Co6PdNi (Pm)

The starting structure is that of Co (Fm-3m), with 1/8 of the Co replaced by Pd and 1/8 of the Co replaced by Ni in one ordered arrangement.

PBEsol: plane-wave DFT (VASP), gave the structure
PET-OMat-S: machine-learned potential, relaxed for itself
LAK: meta-GGA DFT (VASP), at the PBEsol geometry

Computing times, on virtual CPUs of a shared server
Method | k-points | One run
PBEsol (VASP) | 9×16×5 | 3.1 min on 12 CPUs
LAK (VASP) | 9×16×5 | 16 min on 16 CPUs
PET-OMat-S | n/a | under 1 s on 1 CPU
One run is the wall time to compute the 8-atom cell from scratch, at fixed geometry with those k-points, plus any analysis of its bands, orbitals and charges, which differs between methods.

The density of states is a broadened average over interpolated bands, and can be 20% or more from the value at the Fermi level itself. The spins were started parallel, and another order may lie lower.

The crystal is monoclinic, Pm (No. 6), with a = 4.333 Å, b = 2.501 Å, c = 8.237 Å, β = 99.9°. Its sites are Co 1a (0.993, 0, 0.988), 1a (0.751, 0, 0.253), 1a (0.511, 0, 0.511), 1a (0.247, 0, 0.749), 1b (0.996, 1/2, 0.506), 1b (0.747, 1/2, 0.749); Ni 1b (0.505, 1/2, 0.995); Pd 1b (0.250, 1/2, 0.249).

Formation energy (eV/atom): PBEsol gives 0.061, PET-OMat-S gives 0.049
Spin moment per atom (μB): PBEsol gives 1.36, LAK gives 1.55
Volume per atom (Å³): PBEsol gives 10.99, PET-OMat-S gives 11.50
Bulk modulus (GPa): PET-OMat-S gives 166
Density of states at E_F (states/eV per atom): PBEsol gives 1.11, LAK gives 0.73

It has no band gap in PBEsol, and the states at the Fermi level are mainly Co d.

At 0 K, PET-OMat-S finds no imaginary vibration in a supercell of 64 atoms. In PBEsol it is unstable against its elements.